Monoclinic Th2CuAgAsPO2 from first principles

Th2CuAgAsPO2 was derived from ThCuAsO (P4/nmm) by replacing 50% of the Cu by Ag in an ordered pattern, then making a 2 + 2 superlattice of As and P (100) planes.

How was it computed?
VASP relaxed the cell in r2SCAN, with PBE PAW potentials (O, P, Cu, As, Ag, Th), a 520 eV cutoff, Gaussian smearing of 0.1 eV. A copy was also relaxed with PBEsol (VASP).

Computing times, on virtual CPUs of a shared AMD EPYC server
Method | k-points | One run
r2SCAN (VASP) | 8×4×4 | 7.6 min on 16 CPUs
PBEsol (VASP) | 8×4×4 | 3.6 min on 12 CPUs
HSE06 (VASP) | 8×4×4 | 2 h on 16 CPUs
One run is the wall time to compute the 16-atom cell from scratch, at fixed geometry with those k-points, plus any analysis of its bands, orbitals and charges, which differs between methods. HSE06 (VASP) takes its exact exchange from every second k-point along each axis.

The formation energy's elemental references include orthorhombic P. Optical values are for the mean permittivity over polarisations, from direct transitions, broadened by 0.1 eV or more, and lack excitons, local fields and phonons. They have a k-mesh of their own (12×6×6), which can leave them a few per cent off. In tests on known crystals, the index and extinction at 193 nm were typically 0.1 off, and at times 0.6. The k-mesh alone can make changes of about 3% in the density of states, so its trend here is hardly resolved.

Where are the atoms?
The crystal is monoclinic (Pm). Its primitive cell in extended XYZ format, in Å:
16
Lattice="-3.9645 0 0 0 0.0005 -7.9378 0 -8.6755 0.0006" pbc="T T T"
O 0 -4.34 -7.933
O 0 -4.331 -3.975
O -1.982 -4.334 -5.96
O -1.982 -4.337 -1.98
Ag 0 -8.624 -7.89
Ag 0 -0.045 -4.022
Cu -1.982 -0.101 -5.992
Cu -1.982 -8.601 -1.925
P -1.982 -7.035 -7.931
P 0 -1.643 -5.975
As -1.982 -7.022 -3.975
As 0 -1.639 -1.97
Th -1.982 -2.967 -7.92
Th -1.982 -2.988 -3.986
Th 0 -5.703 -5.975
Th 0 -5.69 -1.964

What does the calculation predict?
Property | r2SCAN | PBEsol
Formation energy (eV/atom) | −2.101 | −1.964
Volume per atom (Å³) | 17.06 | 16.48
Reflectance at 589 nm (%) | 43.7 | 45.6
Refractive index at 589 nm | 4.59 | 4.56
Extinction coefficient at 193 nm | 1.62 | 1.86

It has no band gap in r2SCAN.